Relaxed structures: Cu2MnZrS4

One point defect at a time was put into Cu2MnZrS4: Cu vacancy; Cu-on-Zr antisite; H interstitial. The perfect cell has 32 atoms. Its lattice was held, and the atoms relaxed.

A neutral Cu vacancy in Cu2MnZrS4 (Fmm2), 32-atom cell, spin-polarized, relaxed in PBEsol:
31
Lattice="5.3948 -5.3948 0 -5.4063 -5.4063 0 0 0 -10.6461" pbc="T T T"
S -4.115 -6.696 -9.23
S 1.304 -6.705 -9.23
S -1.298 -4.111 -9.23
S 4.086 -4.09 -9.23
Cu -0.008 -8.101 -7.988
Cu -2.706 -5.403 -7.984
Cu 2.695 -5.398 -7.975
Cu -0.003 -2.7 -7.997
S -1.411 -6.805 -6.733
S -4.002 -4.002 -6.733
S 1.398 -3.986 -6.739
S -1.404 -1.414 -6.739
Mn 2.673 -8.078 -5.288
Zr 0.003 -5.4 -5.319
Zr 5.386 -5.396 -5.318
Mn 2.716 -2.717 -5.289
S -1.357 -9.402 -3.921
S -4.003 -6.787 -3.886
S 1.34 -6.799 -3.921
S -1.409 -4.02 -3.886
Cu 2.695 -5.397 -2.769
Cu -2.706 -5.404 -2.572
Cu -0.003 -2.7 -2.649
S 1.288 -9.453 -1.402
S -1.305 -6.749 -1.402
S 4.075 -6.679 -1.432
S 1.314 -4.116 -1.431
Mn 0.003 -10.771 -0.028
Zr -2.713 -8.091 -0.017
Mn -0.021 -5.43 -0.028
Zr -2.699 -2.716 -0.018

A neutral Cu vacancy in Cu2MnZrS4 (Fmm2), 32-atom cell, spin-polarized, relaxed in r2SCAN (doubtful):
31
Lattice="5.5062 -5.5062 0 -5.5089 -5.5089 0 0 0 -10.7094" pbc="T T T"
S -1.357 -9.659 -9.278
S 1.347 -6.854 -9.275
S -1.346 -4.156 -9.277
S 1.347 -1.35 -9.275
Cu -0.001 -8.264 -8.031
Cu -2.758 -5.502 -8.039
Cu 2.76 -5.509 -8.028
Cu 0 -2.752 -8.039
S -1.405 -6.907 -6.783
S -4.102 -4.102 -6.782
S 1.396 -4.105 -6.787
S -1.401 -1.413 -6.787
Mn 2.718 -8.225 -5.321
Zr -0.001 -5.507 -5.35
Mn 2.789 -2.792 -5.325
Zr 0.001 -0.004 -5.35
S -4.1 -6.907 -3.919
S 1.362 -6.874 -3.946
S 4.143 -4.153 -3.946
S -1.407 -4.105 -3.919
Cu 2.748 -5.511 -2.729
Cu 0.005 -2.755 -2.678
Cu -2.756 -5.505 -2.639
S -1.401 -6.89 -1.405
S 4.15 -6.855 -1.434
S 1.352 -4.167 -1.435
S -4.111 -4.116 -1.405
Mn 0.03 -10.977 -0.034
Zr 2.754 -8.257 -0.003
Mn -0.035 -5.545 -0.03
Zr 2.746 -2.752 -0.004

A neutral Cu-on-Zr antisite in Cu2MnZrS4 (Fmm2), 32-atom cell, spin-polarized, relaxed in PBEsol:
32
Lattice="5.3948 -5.3948 0 -5.4063 -5.4063 0 0 0 -10.6461" pbc="T T T"
Mn 0 0 -10.637
S 1.302 -6.708 -9.199
S -1.313 -4.093 -9.199
S 4.08 -4.08 -9.188
S 1.314 -1.314 -9.188
Cu 0.042 -8.126 -7.898
Cu -2.731 -5.353 -7.898
Cu 2.719 -5.448 -7.898
Cu -0.053 -2.675 -7.898
S -1.441 -6.836 -6.681
S 1.429 -3.965 -6.681
S -4.076 -4.076 -6.61
S -1.331 -1.331 -6.61
Mn -2.703 -2.703 -5.463
Zr -0.006 -5.401 -5.328
Cu 0 0 -5.333
Mn 2.697 -2.697 -5.163
S 1.421 -6.827 -3.955
S 4.078 -4.078 -4.035
S -1.432 -3.974 -3.955
S 1.317 -1.317 -4.035
Cu -0.055 -8.13 -2.753
Cu -2.735 -5.449 -2.753
Cu 2.724 -5.352 -2.753
Cu 0.043 -2.671 -2.753
S -1.317 -6.711 -1.453
S -4.097 -4.097 -1.452
S 1.305 -4.09 -1.453
S -1.31 -1.31 -1.452
Mn -0.006 -5.401 -0.005
Zr -2.703 -2.703 -0.01
Zr 2.697 -2.697 -0.002

A neutral Cu-on-Zr antisite in Cu2MnZrS4 (Fmm2), 32-atom cell, spin-polarized, relaxed in r2SCAN:
32
Lattice="5.5062 -5.5062 0 -5.5089 -5.5089 0 0 0 -10.7094" pbc="T T T"
Zr -2.754 -2.754 -10.707
Mn 0 0 -10.702
S 1.357 -6.866 -9.254
S -1.36 -4.149 -9.254
S 4.139 -4.139 -9.259
S 1.367 -1.367 -9.259
Cu 0.059 -8.308 -7.948
Cu 2.8 -5.568 -7.948
Cu -2.802 -5.447 -7.948
Cu -0.062 -2.707 -7.948
S -1.406 -6.912 -6.765
S 1.403 -4.103 -6.765
S -4.175 -4.175 -6.672
S -1.334 -1.334 -6.672
Mn -2.754 -2.754 -5.47
Cu 0 0 -5.359
Zr -0.001 -5.508 -5.349
Mn 2.753 -2.753 -5.257
S 4.18 -4.18 -4.035
S 1.326 -1.326 -4.035
S 1.414 -6.922 -3.946
S -1.416 -4.093 -3.946
Cu -0.058 -8.311 -2.76
Cu -2.805 -5.564 -2.76
Cu 2.802 -5.451 -2.76
Cu 0.055 -2.704 -2.76
S -1.362 -6.868 -1.46
S 1.359 -4.147 -1.46
S -4.146 -4.146 -1.441
S -1.363 -1.363 -1.441
Mn -0.001 -5.508 -0.004
Zr 2.753 -2.753 -0.005

A neutral H interstitial in Cu2MnZrS4 (Fmm2), 32-atom cell, spin-polarized, relaxed in PBEsol:
33
Lattice="5.3948 -5.3948 0 -5.4063 -5.4063 0 0 0 -10.6461" pbc="T T T"
Zr -2.658 -8.1 -10.627
S 1.4 -6.659 -9.244
S 4.03 -4.2 -9.214
S -1.215 -4.049 -9.244
S 1.247 -1.406 -9.213
Cu -0.032 -8.084 -8.222
Cu -2.65 -5.462 -8.204
Cu 2.761 -5.494 -7.797
Cu -0.038 -2.691 -7.805
S -4.021 -4.052 -7.022
S -1.337 -6.776 -6.838
S 1.445 -4.006 -6.693
S -1.479 -1.542 -6.499
Zr -5.303 -5.361 -5.385
Mn -2.613 -8.056 -5.345
Zr 0.023 -5.421 -5.341
Mn -2.934 -2.999 -5.307
H -3.915 -4.001 -4.491
S -1.342 -9.425 -3.937
S -3.966 -6.78 -3.925
S 1.421 -6.82 -3.93
S -1.372 -4.033 -3.915
Cu 2.733 -5.409 -2.72
Cu 0.046 -2.712 -2.721
Cu 0.03 -8.122 -2.646
Cu -2.643 -5.442 -2.607
S 1.388 -4.063 -1.46
S -1.301 -1.355 -1.468
S -1.239 -6.724 -1.385
S -4.082 -4.146 -1.405
Mn 0.08 -5.367 -0.024
Zr -2.68 -2.732 -0.017
Mn -0.009 -0.056 -0.009

A neutral H interstitial in Cu2MnZrS4 (Fmm2), 32-atom cell, spin-polarized, relaxed in r2SCAN:
33
Lattice="5.5062 -5.5062 0 -5.5089 -5.5089 0 0 0 -10.7094" pbc="T T T"
Zr -2.713 -8.275 -10.698
S 1.434 -6.842 -9.306
S 4.119 -4.238 -9.274
S -1.279 -4.129 -9.305
S 1.325 -1.443 -9.274
Cu -0.012 -8.254 -8.206
Cu -2.693 -5.573 -8.204
Cu 2.824 -5.606 -7.89
Cu -0.042 -2.738 -7.891
S -4.108 -4.162 -7.042
S -1.344 -6.906 -6.849
S 1.439 -4.124 -6.775
S -1.47 -1.527 -6.568
Mn -2.69 -8.253 -5.382
Zr -5.409 -5.467 -5.391
Zr 0.037 -5.527 -5.381
Mn -2.981 -3.039 -5.317
H -3.986 -4.046 -4.519
S -1.347 -9.632 -3.952
S -4.067 -6.909 -3.951
S 1.433 -6.909 -3.943
S -1.345 -4.131 -3.942
Cu 0.033 -8.275 -2.667
Cu -2.707 -5.533 -2.662
Cu 2.798 -5.514 -2.717
Cu 0.05 -2.765 -2.717
S 1.426 -4.138 -1.462
S -1.335 -1.392 -1.469
S -1.315 -6.882 -1.412
S -4.124 -4.182 -1.42
Mn 0.066 -5.497 -0.029
Zr -2.718 -2.775 -0.018
Mn 0.013 -0.043 -0.009
